Relaxed structures: Pb2ZrTiO6

In Pb2ZrTiO6, every Pb atom was replaced by Ca, Sr, Sn or Ba. Each began in the structure of Pb2ZrTiO6, and the atoms and the lattice relaxed within its symmetry.

Pb2ZrTiO6 (Fm-3m), unstable to distortion according to a learned potential, relaxed in TPSS (VASP):
{"group": "Fm-3m", "cell": {"a": 8.114}, "sites": [["O", "24e", 0, 0, 0.2574], ["Pb", "8c", 0.25, 0.25, 0.25], ["Ti", "4b", 0, 0, 0.5], ["Zr", "4a", 0, 0, 0]]}

Ca2ZrTiO6 (Fm-3m), unstable to distortion according to a learned potential, relaxed in r2SCAN (VASP):
{"group": "Fm-3m", "cell": {"a": 7.969}, "sites": [["Ca", "8c", 0.25, 0.25, 0.25], ["O", "24e", 0, 0, 0.2574], ["Ti", "4b", 0, 0, 0.5], ["Zr", "4a", 0, 0, 0]]}

Ca2ZrTiO6 (Fm-3m), unstable to distortion according to a learned potential, relaxed in TPSS (VASP):
{"group": "Fm-3m", "cell": {"a": 8.004}, "sites": [["Ca", "8c", 0.25, 0.25, 0.25], ["O", "24e", 0, 0, 0.2572], ["Ti", "4b", 0, 0, 0.5], ["Zr", "4a", 0, 0, 0]]}

Sn2ZrTiO6 (Fm-3m), unstable to distortion according to a learned potential, relaxed in PBEsol (Quantum ESPRESSO):
{"group": "Fm-3m", "cell": {"a": 8.02}, "sites": [["O", "24e", 0, 0, 0.2577], ["Sn", "8c", 0.25, 0.25, 0.25], ["Ti", "4b", 0, 0, 0.5], ["Zr", "4a", 0, 0, 0]]}

Sn2ZrTiO6 (Fm-3m), unstable to distortion according to a learned potential, relaxed in TPSS (VASP):
{"group": "Fm-3m", "cell": {"a": 8.076}, "sites": [["O", "24e", 0, 0, 0.2575], ["Sn", "8c", 0.25, 0.25, 0.25], ["Ti", "4b", 0, 0, 0.5], ["Zr", "4a", 0, 0, 0]]}

Ba2ZrTiO6 (Fm-3m), relaxed in TPSS (VASP):
{"group": "Fm-3m", "cell": {"a": 8.21}, "sites": [["Ba", "8c", 0.25, 0.25, 0.25], ["O", "24e", 0, 0, 0.257], ["Ti", "4b", 0, 0, 0.5], ["Zr", "4a", 0, 0, 0]]}

Sn2ZrTiO6 (Fm-3m), held on the lattice of Pb2ZrTiO6, relaxed in r2SCAN (VASP):
{"group": "Fm-3m", "cell": {"a": 8.093}, "sites": [["O", "24e", 0, 0, 0.2576], ["Sn", "8c", 0.25, 0.25, 0.25], ["Ti", "4b", 0, 0, 0.5], ["Zr", "4a", 0, 0, 0]]}

Sn2ZrTiO6 (Fm-3m), held on the lattice of Pb2ZrTiO6, relaxed in PBEsol (Quantum ESPRESSO):
{"group": "Fm-3m", "cell": {"a": 8.052}, "sites": [["O", "24e", 0, 0, 0.2577], ["Sn", "8c", 0.25, 0.25, 0.25], ["Ti", "4b", 0, 0, 0.5], ["Zr", "4a", 0, 0, 0]]}

Sn2ZrTiO6 (Fm-3m), held on the lattice of Pb2ZrTiO6, relaxed in TPSS (VASP):
{"group": "Fm-3m", "cell": {"a": 8.114}, "sites": [["O", "24e", 0, 0, 0.2575], ["Sn", "8c", 0.25, 0.25, 0.25], ["Ti", "4b", 0, 0, 0.5], ["Zr", "4a", 0, 0, 0]]}
